Relaxed structures: Rh2PtSn

In Rh2PtSn, every Sn atom was replaced by Al, Ga or In. Each began in the structure of Rh2PtSn, and the atoms and the lattice relaxed within its symmetry.

Rh2PtSn (P4/mmm), relaxed in N12 (VASP):
{"group": "P4/mmm", "cell": {"a": 4.003, "c": 3.833}, "sites": [["Pt", "1a", 0, 0, 0], ["Rh", "2e", 0, 0.5, 0.5], ["Sn", "1c", 0.5, 0.5, 0]]}

Rh2PtSn (P4/mmm), relaxed in HSE06 (our DFT code):
{"group": "P4/mmm", "cell": {"a": 3.988, "c": 3.842}, "sites": [["Pt", "1a", 0, 0, 0], ["Rh", "2e", 0, 0.5, 0.5], ["Sn", "1c", 0.5, 0.5, 0]]}

Rh2PtAl (P4/mmm), relaxed in PBEsol (our DFT code):
{"group": "P4/mmm", "cell": {"a": 3.841, "c": 3.755}, "sites": [["Al", "1c", 0.5, 0.5, 0], ["Pt", "1a", 0, 0, 0], ["Rh", "2e", 0, 0.5, 0.5]]}

Rh2PtAl (P4/mmm), relaxed in N12 (VASP):
{"group": "P4/mmm", "cell": {"a": 3.858, "c": 3.751}, "sites": [["Al", "1c", 0.5, 0.5, 0], ["Pt", "1a", 0, 0, 0], ["Rh", "2e", 0, 0.5, 0.5]]}

Rh2PtAl (P4/mmm), relaxed in r2SCAN+SOC (our DFT code):
{"group": "P4/mmm", "cell": {"a": 3.866, "c": 3.75}, "sites": [["Al", "1c", 0.5, 0.5, 0], ["Pt", "1a", 0, 0, 0], ["Rh", "2e", 0, 0.5, 0.5]]}

Rh2PtAl (P4/mmm), relaxed in HSE06 (our DFT code):
{"group": "P4/mmm", "cell": {"a": 3.858, "c": 3.725}, "sites": [["Al", "1c", 0.5, 0.5, 0], ["Pt", "1a", 0, 0, 0], ["Rh", "2e", 0, 0.5, 0.5]]}

Rh2PtGa (P4/mmm), relaxed in PBEsol (our DFT code):
{"group": "P4/mmm", "cell": {"a": 3.883, "c": 3.71}, "sites": [["Ga", "1c", 0.5, 0.5, 0], ["Pt", "1a", 0, 0, 0], ["Rh", "2e", 0, 0.5, 0.5]]}

Rh2PtGa (P4/mmm), relaxed in N12 (VASP):
{"group": "P4/mmm", "cell": {"a": 3.901, "c": 3.705}, "sites": [["Ga", "1c", 0.5, 0.5, 0], ["Pt", "1a", 0, 0, 0], ["Rh", "2e", 0, 0.5, 0.5]]}

Rh2PtGa (P4/mmm), relaxed in r2SCAN+SOC (our DFT code):
{"group": "P4/mmm", "cell": {"a": 3.914, "c": 3.698}, "sites": [["Ga", "1c", 0.5, 0.5, 0], ["Pt", "1a", 0, 0, 0], ["Rh", "2e", 0, 0.5, 0.5]]}

Rh2PtGa (P4/mmm), relaxed in HSE06 (our DFT code):
{"group": "P4/mmm", "cell": {"a": 3.908, "c": 3.679}, "sites": [["Ga", "1c", 0.5, 0.5, 0], ["Pt", "1a", 0, 0, 0], ["Rh", "2e", 0, 0.5, 0.5]]}

Rh2PtIn (P4/mmm), relaxed in N12 (VASP):
{"group": "P4/mmm", "cell": {"a": 4.028, "c": 3.787}, "sites": [["In", "1c", 0.5, 0.5, 0], ["Pt", "1a", 0, 0, 0], ["Rh", "2e", 0, 0.5, 0.5]]}

Rh2PtGa (P4/mmm), held on the lattice of Rh2PtSn, relaxed in r2SCAN (our DFT code):
{"group": "P4/mmm", "cell": {"a": 4.003, "c": 3.86}, "sites": [["Ga", "1c", 0.5, 0.5, 0], ["Pt", "1a", 0, 0, 0], ["Rh", "2e", 0, 0.5, 0.5]]}

Rh2PtGa (P4/mmm), held on the lattice of Rh2PtSn, relaxed in PBEsol (our DFT code):
{"group": "P4/mmm", "cell": {"a": 3.987, "c": 3.835}, "sites": [["Ga", "1c", 0.5, 0.5, 0], ["Pt", "1a", 0, 0, 0], ["Rh", "2e", 0, 0.5, 0.5]]}

Rh2PtGa (P4/mmm), held on the lattice of Rh2PtSn, relaxed in N12 (VASP):
{"group": "P4/mmm", "cell": {"a": 4.003, "c": 3.833}, "sites": [["Ga", "1c", 0.5, 0.5, 0], ["Pt", "1a", 0, 0, 0], ["Rh", "2e", 0, 0.5, 0.5]]}

Rh2PtGa (P4/mmm), held on the lattice of Rh2PtSn, relaxed in r2SCAN+SOC (our DFT code):
{"group": "P4/mmm", "cell": {"a": 4.007, "c": 3.85}, "sites": [["Ga", "1c", 0.5, 0.5, 0], ["Pt", "1a", 0, 0, 0], ["Rh", "2e", 0, 0.5, 0.5]]}

Rh2PtGa (P4/mmm), held on the lattice of Rh2PtSn, relaxed in HSE06 (our DFT code):
{"group": "P4/mmm", "cell": {"a": 3.988, "c": 3.842}, "sites": [["Ga", "1c", 0.5, 0.5, 0], ["Pt", "1a", 0, 0, 0], ["Rh", "2e", 0, 0.5, 0.5]]}
